Relaxed structures: ScCoTiSi2

One point defect at a time was put into ScCoTiSi2: Si vacancy (3-fold site); Ti-on-Si antisite (3-fold site); Sc-on-Ti antisite. The perfect cell has 30 atoms. Its lattice was held, and the atoms relaxed.

ScCoTiSi2 (C2/m), relaxed in r2SCAN+rVV10:
{"group": "C2/m", "cell": {"a": 9.499, "b": 3.877, "c": 9.158, "beta": 119.47}, "sites": [["Co", "4i", 0.2223, 0.5, 0.8742], ["Sc", "4i", 0.0061, 0, 0.1777], ["Si", "4i", 0.021, 0.5, 0.3808], ["Si", "4i", 0.1495, 0.5, 0.0768], ["Ti", "4i", 0.1765, 0, 0.5972]]}

A neutral Si vacancy (3-fold site) in ScCoTiSi2 (C2/m), 30-atom cell, relaxed in r2SCAN:
29
Lattice="4.7608 5.8282 0 -4.7608 5.8282 0 -4.5196 0 7.988" pbc="T T T"
Si 1.14 1.936 0.572
Si 1.06 5.828 0.607
Si 1.14 9.721 0.572
Co 2.06 3.914 1.032
Co 2.06 7.742 1.032
Co -2.714 5.828 1.091
Sc -0.784 3.89 1.388
Sc -5.458 5.828 1.411
Sc -0.784 7.766 1.388
Si -1.52 5.828 3.049
Si -1.517 1.912 3.058
Si -1.517 9.745 3.058
Ti -3.478 3.857 3.203
Ti 1.225 5.828 3.202
Ti -3.478 7.8 3.203
Ti -1.015 3.873 4.769
Ti -1.015 7.784 4.769
Si -3.027 1.919 4.924
Si -3.027 9.738 4.924
Ti -5.847 5.828 5.017
Si -2.976 5.828 4.954
Sc -3.763 3.843 6.565
Sc 0.96 5.828 6.597
Sc -3.763 7.813 6.565
Co -6.52 3.982 6.872
Co -6.52 7.674 6.872
Co -1.87 5.828 7.002
Si -5.625 1.978 7.375
Si -5.625 9.679 7.375

A neutral Si vacancy (3-fold site) in ScCoTiSi2 (C2/m), 30-atom cell, relaxed in PBEsol:
29
Lattice="4.7306 5.7963 0.0058 -4.7306 5.7963 -0.0058 -4.481 0 7.9427" pbc="T T T"
Si 1.16 1.928 0.571
Si 0.928 5.796 0.553
Si 1.16 9.665 0.571
Co -2.562 5.796 0.975
Co 2.013 3.938 1.061
Co 2.013 7.655 1.061
Sc -0.764 3.808 1.422
Sc -5.385 5.796 1.396
Sc -0.764 7.785 1.422
Si -1.499 5.796 3.02
Si -1.503 1.867 3.052
Si -1.503 9.726 3.052
Ti -3.448 3.831 3.187
Ti 1.212 5.796 3.155
Ti -3.448 7.761 3.187
Ti -0.999 3.842 4.743
Ti -0.999 7.75 4.743
Si -3.015 1.895 4.899
Si -2.959 5.796 4.927
Si -3.015 9.698 4.899
Ti -5.799 5.796 5.022
Sc -3.73 3.805 6.528
Sc 0.908 5.796 6.548
Sc -3.73 7.788 6.528
Co -6.422 4.058 6.812
Co -6.422 7.535 6.812
Co -1.87 5.796 6.977
Si -5.613 1.986 7.343
Si -5.613 9.607 7.343

A neutral Si vacancy (3-fold site) in ScCoTiSi2 (C2/m), 30-atom cell, relaxed in r2SCAN+rVV10:
29
Lattice="4.7494 5.8159 0.0007 -4.7494 5.8159 -0.0007 -4.5074 0 7.9721" pbc="T T T"
Si 1.139 1.932 0.571
Si 1.038 5.816 0.598
Si 1.139 9.7 0.571
Co 2.05 3.912 1.035
Co 2.05 7.719 1.035
Co -2.688 5.816 1.071
Sc -0.781 3.874 1.391
Sc -5.439 5.816 1.408
Sc -0.781 7.758 1.391
Si -1.517 5.816 3.041
Si -1.512 1.903 3.054
Si -1.512 9.729 3.054
Ti -3.472 3.848 3.196
Ti 1.22 5.816 3.192
Ti -3.472 7.784 3.196
Ti -1.008 3.863 4.76
Ti -1.008 7.768 4.76
Si -3.019 1.913 4.916
Si -2.971 5.816 4.943
Si -3.019 9.719 4.916
Ti -5.826 5.816 5.011
Sc -3.755 3.835 6.552
Sc 0.952 5.816 6.582
Sc -3.755 7.797 6.552
Co -6.494 3.989 6.857
Co -6.494 7.643 6.857
Co -1.867 5.816 6.99
Si -5.614 1.975 7.362
Si -5.614 9.656 7.362

A neutral Ti-on-Si antisite (3-fold site) in ScCoTiSi2 (C2/m), 30-atom cell, relaxed in r2SCAN:
30
Lattice="4.7608 5.8282 0 -4.7608 5.8282 0 -4.5196 0 7.988" pbc="T T T"
Si 1.242 1.876 0.515
Si -3.519 3.952 0.515
Si 0.993 5.828 0.562
Co 2.08 3.903 0.972
Co 2.08 7.754 0.972
Sc 3.964 5.828 1.376
Sc -0.654 3.8 1.464
Sc -0.654 7.856 1.464
Co -3.004 5.828 1.603
Si -1.535 1.923 3.029
Si -1.535 9.734 3.029
Si -1.369 5.828 3.107
Ti -3.462 3.881 3.174
Ti 1.275 5.828 3.19
Ti -3.462 7.775 3.174
Ti -0.981 3.863 4.762
Ti -5.792 5.828 4.828
Ti -0.981 7.793 4.762
Si -3.02 1.948 4.885
Si -2.921 5.828 4.925
Si -3.02 9.709 4.885
Sc -3.78 3.893 6.542
Sc 0.888 5.828 6.471
Sc -3.78 7.763 6.542
Co -6.513 3.82 6.788
Co -6.513 7.836 6.788
Co -1.846 5.828 6.98
Si -5.552 1.926 7.378
Si -5.552 9.73 7.378
Ti -6.105 5.828 7.76

A neutral Ti-on-Si antisite (3-fold site) in ScCoTiSi2 (C2/m), 30-atom cell, relaxed in PBEsol:
30
Lattice="4.7306 5.7963 0.0058 -4.7306 5.7963 -0.0058 -4.481 0 7.9427" pbc="T T T"
Si 1.225 1.872 0.517
Si 1.225 9.72 0.517
Si 0.982 5.796 0.558
Co 2.065 3.884 0.984
Co 2.065 7.708 0.984
Sc 3.949 5.796 1.377
Sc -0.653 3.788 1.459
Sc -0.653 7.804 1.459
Co -2.966 5.796 1.58
Si -1.506 1.911 3.014
Si -1.506 9.682 3.014
Si -1.345 5.796 3.096
Ti -3.442 3.853 3.154
Ti 1.276 5.796 3.168
Ti -3.442 7.74 3.154
Ti -0.97 3.839 4.743
Ti -0.97 7.753 4.743
Ti -5.744 5.796 4.798
Si -3.008 1.931 4.854
Si -2.914 5.796 4.892
Si -3.008 9.662 4.854
Sc 0.887 5.796 6.442
Sc -3.747 3.869 6.501
Sc -3.747 7.724 6.501
Co -6.463 3.804 6.738
Co -6.463 7.788 6.738
Co -1.827 5.796 6.934
Si -5.504 1.917 7.341
Si -5.504 9.676 7.341
Ti -6.047 5.796 7.695

A neutral Ti-on-Si antisite (3-fold site) in ScCoTiSi2 (C2/m), 30-atom cell, relaxed in r2SCAN+rVV10:
30
Lattice="4.7494 5.8159 0.0007 -4.7494 5.8159 -0.0007 -4.5074 0 7.9721" pbc="T T T"
Si 1.237 1.872 0.514
Si 1.237 9.759 0.514
Si 0.989 5.816 0.56
Co 2.075 3.894 0.972
Co 2.075 7.738 0.972
Sc 3.954 5.816 1.375
Sc -0.654 3.793 1.46
Sc -0.654 7.838 1.46
Co -2.999 5.816 1.602
Si -1.528 1.919 3.024
Si -1.528 9.713 3.024
Si -1.363 5.816 3.101
Ti -3.457 3.871 3.167
Ti 1.272 5.816 3.182
Ti -3.457 7.761 3.167
Ti -0.977 3.856 4.754
Ti -5.773 5.816 4.818
Ti -0.977 7.776 4.754
Si -3.013 1.943 4.875
Si -2.917 5.816 4.913
Si -3.013 9.688 4.875
Sc -3.771 3.886 6.528
Sc 0.888 5.816 6.459
Sc -3.771 7.746 6.528
Co -6.495 3.812 6.774
Co -6.495 7.82 6.774
Co -1.84 5.816 6.965
Si -5.536 1.922 7.363
Si -5.536 9.71 7.363
Ti -6.088 5.816 7.743

A neutral Sc-on-Ti antisite in ScCoTiSi2 (C2/m), 30-atom cell, relaxed in r2SCAN:
30
Lattice="4.7608 5.8282 0 -4.7608 5.8282 0 -4.5196 0 7.988" pbc="T T T"
Si 1.071 1.939 0.61
Si 1.081 5.828 0.629
Si 1.071 9.718 0.61
Co 2.07 3.879 0.986
Co -2.694 5.828 1.017
Co 2.07 7.777 0.986
Sc -0.737 3.885 1.422
Sc -5.517 5.828 1.414
Sc -0.737 7.771 1.422
Si -1.569 1.958 3.017
Si -1.502 5.828 3.033
Si -1.569 9.698 3.017
Ti -3.481 3.891 3.203
Ti 1.227 5.828 3.219
Ti -3.481 7.766 3.203
Ti -1.012 3.883 4.76
Sc -5.74 5.828 4.794
Ti -1.012 7.773 4.76
Si -3.033 1.955 4.94
Si -3.033 9.701 4.94
Si -2.912 5.828 4.951
Sc -3.763 3.891 6.579
Sc 0.982 5.828 6.566
Sc -3.763 7.765 6.579
Co -6.6 3.887 6.992
Co -1.822 5.828 7.002
Co -6.6 7.769 6.992
Si -5.594 1.951 7.369
Si -5.6 5.828 7.44
Si -5.594 9.705 7.369

A neutral Sc-on-Ti antisite in ScCoTiSi2 (C2/m), 30-atom cell, relaxed in PBEsol:
30
Lattice="4.7306 5.7963 0.0058 -4.7306 5.7963 -0.0058 -4.481 0 7.9427" pbc="T T T"
Si 1.061 1.928 0.61
Si 1.073 5.796 0.629
Si 1.061 9.665 0.61
Co 2.06 3.857 0.994
Co -2.677 5.796 1.022
Co 2.06 7.735 0.994
Sc -0.728 3.865 1.415
Sc -5.479 5.796 1.401
Sc -0.728 7.728 1.415
Si -1.541 1.95 3.002
Si -1.479 5.796 3.016
Si -1.541 9.643 3.002
Ti -3.46 3.87 3.182
Ti 1.226 5.796 3.204
Ti -3.46 7.723 3.182
Ti -0.999 3.862 4.737
Ti -0.999 7.731 4.737
Sc -5.7 5.796 4.765
Si -3.016 1.946 4.912
Si -2.898 5.796 4.922
Si -3.016 9.647 4.912
Sc -3.735 3.871 6.539
Sc 0.981 5.796 6.532
Sc -3.735 7.722 6.539
Co -6.552 3.866 6.936
Co -6.552 7.727 6.936
Co -1.803 5.796 6.953
Si -5.546 1.941 7.322
Si -5.546 9.652 7.322
Si -5.553 5.796 7.395

A neutral Sc-on-Ti antisite in ScCoTiSi2 (C2/m), 30-atom cell, relaxed in r2SCAN+rVV10:
30
Lattice="4.7494 5.8159 0.0007 -4.7494 5.8159 -0.0007 -4.5074 0 7.9721" pbc="T T T"
Si 1.067 1.935 0.609
Si 1.077 5.816 0.628
Si 1.067 9.697 0.609
Co 2.065 3.871 0.985
Co -2.689 5.816 1.016
Co 2.065 7.76 0.985
Sc -0.735 3.877 1.42
Sc -5.503 5.816 1.411
Sc -0.735 7.755 1.42
Si -1.562 1.954 3.012
Si -1.497 5.816 3.027
Si -1.562 9.677 3.012
Ti -3.476 3.883 3.196
Ti 1.223 5.816 3.213
Ti -3.476 7.749 3.196
Ti -1.006 3.875 4.751
Sc -5.724 5.816 4.784
Ti -1.006 7.757 4.751
Si -3.025 1.951 4.93
Si -2.905 5.816 4.941
Si -3.025 9.68 4.93
Sc -3.754 3.883 6.565
Sc 0.98 5.816 6.553
Sc -3.754 7.749 6.565
Co -6.583 3.879 6.976
Co -1.816 5.816 6.987
Co -6.583 7.753 6.976
Si -5.578 1.947 7.353
Si -5.584 5.816 7.425
Si -5.578 9.684 7.353
